SrCa3Pb2Ti2O12 (P-4)

SrCa3Pb2Ti2O12 was derived from Sr2ZrTiO6 (I4/m; itself made from SrTiO3 by substitution) by replacing Zr by Pb, then replacing 75% of the Sr by Ca in an ordered pattern.

How was it computed?
The DFT code relaxed the cell in PBEsol, with the DFT code's soft PAW datasets, plane waves to 420 eV, Gaussian smearing of 0.02 eV. A copy was also relaxed with the machine-learned potential MACE-MPA-0.

Computing times, on virtual CPUs of a shared Intel Xeon (Granite Rapids) server
Method | k-points | One run
PBEsol | 4×4×3 | 39 s on 1 CPU
MACE-MPA-0 | n/a | under 1 s on 1 CPU
One run is the wall time to compute the 20-atom cell from scratch, at fixed geometry with those k-points, plus any analysis of its bands, orbitals and charges, which differs between methods.

A machine-learned potential finds that this structure, once disturbed, distorts and gains at least 30 meV per atom. Spin-orbit coupling is left out of the properties listed below, though the crystal holds Pb.

Where are the atoms?
data_SrCa3Pb2Ti2O12
_symmetry_space_group_name_H-M 'P-4'
_symmetry_Int_Tables_number 81
_cell_length_a 5.568
_cell_length_b 5.568
_cell_length_c 8.129
_cell_angle_alpha 90
_cell_angle_beta 90
_cell_angle_gamma 90
loop_
_atom_site_label
_atom_site_fract_x
_atom_site_fract_y
_atom_site_fract_z
O1 0.3114 0.6636 0.2474
O2 0.166 0.1924 0.2604
O3 0 0.5 0.0127
O4 0 0.5 0.4891
Ti1 0 0.5 0.2536
Ca1 0.5 0.5 0
Ca2 0 0 0.5
Sr1 0 0 0
Ca3 0.5 0.5 0.5
Pb1 0.5 0 0.2502

What does the calculation predict?
Method | Band gap (eV) | Formation energy (eV/atom) | Volume per atom (Å³) | Harmonic-mean electron mass (m_e)
PBEsol | 1.73 | −2.451 | 12.60 | 0.413
MACE-MPA-0 | n/a | −2.524 | 13.18 | n/a

In PBEsol the gap is direct in this ordered cell; the valence edge is mainly O p; the conduction edge is mainly Ti d, Pb s and O p.

What is known of its stability?
At 0 K, PBEsol finds it unstable, with imaginary vibration at the zone centre (down to 155i cm⁻¹).